Tetragonal La3LuO4Cl4 from first principles

This crystal was derived from LaOCl (P4/nmm) by replacing 25% of the La by Lu in an ordered pattern.

PBE: plane-wave DFT (VASP), gave the structure
SevenNet-l3i5: machine-learned potential, relaxed for itself
r2SCAN: meta-GGA DFT (VASP), at the PBE geometry

Computing times, on virtual CPUs of a shared server
Method | k-points | Work | Runs | Total CPU time
PBE (VASP) | 5×5×5 | 5 cells of 12 atoms, relaxed, with phonons and permittivity | 122 | 49 h
r2SCAN (VASP) | 5×5×5 | 5 cells of 12 atoms, fixed geometry | 9 | 1.8 h
SevenNet-l3i5 | n/a | 5 cells of 12 atoms, relaxed, some with phonons and elastic constants | 161 | 2.9 min
This crystal was computed as one of a series. A total includes any relaxation, mostly from another method's geometry, and further runs for band edges, spin states, other properties or references, whose cells and meshes can differ.

Band gap (eV): PBE gives 4.18, r2SCAN gives 4.70
Formation energy (eV/atom): PBE gives −3.122, SevenNet-l3i5 gives −3.154
Volume per atom (Å³): PBE gives 19.19, SevenNet-l3i5 gives 19.16
Mean electronic permittivity: PBE gives 4.29

In PBE the gap is direct in this ordered cell; the valence edge is mainly O p and Cl p; the conduction edge is mainly La f and La d.

At 0 K, PBE finds no imaginary vibration at the zone centre, though SevenNet-l3i5 finds it unstable against strain.

data_La3LuO4Cl4
_symmetry_space_group_name_H-M 'I4mm'
_symmetry_Int_Tables_number 107
_cell_length_a 5.745
_cell_length_b 5.745
_cell_length_c 13.954
_cell_angle_alpha 90
_cell_angle_beta 90
_cell_angle_gamma 90
loop_
_atom_site_label
_atom_site_fract_x
_atom_site_fract_y
_atom_site_fract_z
O1 0.2554 0.2554 0.2476
Cl1 0 0.5 0.0656
Cl2 0 0 0.434
Cl3 0 0 0.9339
Lu1 0 0 0.6774
La1 0 0 0.1587
La2 0 0.5 0.3373